Relaxed structures: WO3

The amount of V in WO3 was varied, by putting it in place of one W atom in cells of 32 and 16 atoms. In each cell the atoms and the lattice relaxed.

V substituting for W in WO3 (P4/ncc), 25% V, relaxed in PBE (Quantum ESPRESSO) (doubtful):
16
Lattice="5.2648 0 0 0 5.2648 0 0 0 8.0298" pbc="T T T"
O 2.632 0 0.034
O 0 2.632 0.019
V 0 2.632 1.651
O 1.297 1.332 1.994
O 3.964 1.335 1.994
O 1.301 3.929 1.994
O 3.968 3.933 1.994
W 2.632 0 2.277
O 0 2.632 4
O 2.632 0 4.059
W 0 2.632 5.737
O 4.184 1.081 6.039
O 1.551 1.552 6.039
O 3.713 3.713 6.039
O 1.08 4.184 6.039
W 2.632 0 6.298
